Relaxed structures: Y2MnS4

One point defect at a time was put into Y2MnS4: S vacancy (site 3 of 4); Y vacancy (7-fold site). The perfect cell has 28 atoms. Its lattice was held, and the atoms relaxed.

Y2MnS4 (Cmc21), spin-polarized, not the ground state, relaxed in r2SCAN+rVV10:
{"group": "Cmc2_1", "cell": {"a": 3.777, "b": 12.349, "c": 12.796}, "sites": [["Mn", "4a", 0, 0.374, 0.8385], ["S", "4a", 0, 0.0118, 0.7897], ["S", "4a", 0, 0.26, 0.39], ["S", "4a", 0, 0.2914, 0.6499], ["S", "4a", 0, 0.461, 0.0163], ["Y", "4a", 0, 0.1179, 0], ["Y", "4a", 0, 0.3613, 0.2028]]}

A neutral S vacancy (site 3 of 4) in Y2MnS4 (Cmc21), 28-atom cell, spin-polarized, not the ground state, relaxed in r2SCAN:
27
Lattice="1.8944 6.2106 0 -7.5775 0 0 3.7888 0 12.8377" pbc="T T T"
S -3.771 5.741 0.229
S -0.006 5.79 0.265
S -5.676 2.596 1.913
S -1.914 2.608 1.91
Y -3.8 4.474 2.627
Y -0.005 4.472 2.598
S -1.901 6.049 3.735
S 1.884 6.065 3.717
Mn -1.921 1.568 4.308
Mn -5.676 1.513 4.384
S 0.004 3.187 4.963
S -3.815 3.214 5.116
Y -1.834 4.76 6.297
Y 1.813 4.802 6.27
S -1.922 0.539 6.61
S 1.898 0.374 6.705
S 0.009 3.603 8.306
Y -1.841 1.646 9.055
Y 1.874 1.679 9.055
S -3.796 0.109 10.134
S 0.032 0.113 10.149
Mn -0.004 4.666 10.767
Mn 3.815 4.717 10.926
S -1.923 3.003 11.367
S 1.945 3.016 11.378
Y -0.006 1.522 12.814
Y 3.806 1.484 12.829

A neutral S vacancy (site 3 of 4) in Y2MnS4 (Cmc21), 28-atom cell, spin-polarized, not the ground state, relaxed in PBEsol:
27
Lattice="1.8709 6.0677 0 -7.4835 0 0 3.7417 0 12.6655" pbc="T T T"
S -3.721 5.578 0.199
S -0.01 5.627 0.238
S -5.605 2.521 1.885
S -1.888 2.533 1.878
Y -3.752 4.385 2.609
Y -0.004 4.386 2.583
S -1.876 5.945 3.697
S 1.859 5.965 3.676
Mn -1.906 1.57 4.235
Mn -5.601 1.496 4.308
S 0.007 3.097 4.912
S -3.769 3.127 5.058
Y -1.815 4.643 6.222
Y 1.793 4.699 6.194
S -1.907 0.574 6.5
S 1.88 0.42 6.583
S 0.007 3.531 8.205
Y -1.805 1.565 8.953
Y 1.842 1.609 8.951
S -3.749 0.071 10.003
S 0.036 0.058 10.019
Mn -0.011 4.52 10.625
Mn 3.774 4.602 10.772
S -1.906 2.949 11.212
S 1.925 2.962 11.227
Y -0.005 1.502 12.63
Y 3.758 1.458 12.66

A neutral S vacancy (site 3 of 4) in Y2MnS4 (Cmc21), 28-atom cell, spin-polarized, not the ground state, relaxed in r2SCAN+rVV10:
27
Lattice="1.8883 6.1744 0 -7.5533 0 0 3.7766 0 12.7963" pbc="T T T"
Y 0.016 1.469 0.001
S -3.759 5.692 0.226
S -0.006 5.737 0.253
S -5.658 2.573 1.909
S -1.908 2.585 1.902
Y -3.788 4.447 2.624
Y -0.005 4.449 2.592
S -1.895 6.023 3.721
S 1.877 6.04 3.702
Mn -1.914 1.566 4.289
Mn -5.658 1.513 4.362
S 0.004 3.171 4.955
S -3.803 3.197 5.109
Y -1.83 4.736 6.29
Y 1.808 4.779 6.263
S -1.916 0.553 6.587
S 1.892 0.392 6.676
S 0.008 3.591 8.281
Y -1.837 1.641 9.027
Y 1.871 1.676 9.025
S -3.784 0.097 10.09
S 0.033 0.104 10.106
Mn -0.003 4.633 10.73
Mn 3.802 4.678 10.867
S -1.917 2.982 11.34
S 1.938 2.997 11.349
Y -0.004 1.507 12.777

A neutral Y vacancy (7-fold site) in Y2MnS4 (Cmc21), 28-atom cell, spin-polarized, not the ground state, relaxed in r2SCAN:
27
Lattice="1.8944 6.2106 0 -7.5775 0 0 3.7888 0 12.8377" pbc="T T T"
Y -0.01 1.379 0.075
S -0.032 5.647 0.051
S -3.801 5.665 0.144
S -1.798 2.562 2.018
S -5.773 2.548 2.075
Y -3.778 4.354 2.482
Y -0.009 4.514 2.581
S -1.938 6.031 3.75
S 1.932 6.067 3.734
Mn -5.711 1.575 4.318
Mn -1.887 1.576 4.319
S -3.829 3.235 5.027
S 0.033 3.284 5.072
Y -1.903 4.782 6.346
Y 1.888 4.851 6.512
S -1.933 0.54 6.624
S 1.917 0.571 6.575
S -3.746 3.659 8.405
S -0.021 3.613 8.459
Y -1.869 1.691 9.084
Y 1.894 1.74 9.057
S 1.946 6.185 9.797
S -3.828 0.094 10.144
Mn 3.816 4.655 10.771
Mn -0.002 4.563 10.894
S -2.083 3.139 11.406
S 2.113 3.168 11.377

A neutral Y vacancy (7-fold site) in Y2MnS4 (Cmc21), 28-atom cell, spin-polarized, not the ground state, relaxed in PBEsol:
27
Lattice="1.8709 6.0677 0 -7.4835 0 0 3.7417 0 12.6655" pbc="T T T"
S -0.052 5.518 0.015
Y -0.005 1.367 0.069
S -3.743 5.508 0.085
S -5.699 2.483 2.031
S -1.779 2.487 1.996
Y -3.731 4.28 2.453
Y -0.006 4.444 2.543
S -1.912 5.927 3.725
S 1.912 5.955 3.711
Mn -5.633 1.565 4.253
Mn -1.858 1.574 4.265
S -3.775 3.154 4.963
S 0.036 3.2 5.004
Y -1.875 4.66 6.299
S -1.904 0.568 6.519
S 1.901 0.593 6.478
Y 1.873 4.739 6.457
S -3.691 3.571 8.302
S -0.03 3.534 8.352
Y 1.877 1.679 8.95
Y -1.849 1.615 8.988
S 1.935 5.951 9.643
S -3.787 0.031 10.016
Mn 3.751 4.556 10.612
Mn -0.017 4.424 10.722
S 2.07 3.111 11.236
S -2.069 3.087 11.251

A neutral Y vacancy (7-fold site) in Y2MnS4 (Cmc21), 28-atom cell, spin-polarized, not the ground state, relaxed in r2SCAN+rVV10:
27
Lattice="1.8883 6.1744 0 -7.5533 0 0 3.7766 0 12.7963" pbc="T T T"
S -0.05 5.613 0.046
Y -0.014 1.367 0.079
S -3.772 5.648 0.147
S -1.794 2.548 1.998
S -5.745 2.522 2.077
Y -3.762 4.34 2.467
Y -0.009 4.498 2.568
S -1.932 6.005 3.743
S 1.933 6.044 3.721
Mn -5.692 1.574 4.306
Mn -1.884 1.576 4.302
S -3.826 3.218 5.014
S 0.041 3.266 5.05
Y -1.893 4.748 6.341
S 1.913 0.583 6.544
Y 1.878 4.827 6.505
S -1.931 0.549 6.606
S -3.732 3.636 8.378
S -0.028 3.589 8.416
Y 1.885 1.727 9.027
Y -1.867 1.675 9.064
S 1.938 6.128 9.748
S -3.82 0.075 10.099
Mn 3.805 4.616 10.736
Mn 0.003 4.534 10.86
S 2.101 3.136 11.345
S -2.071 3.111 11.389
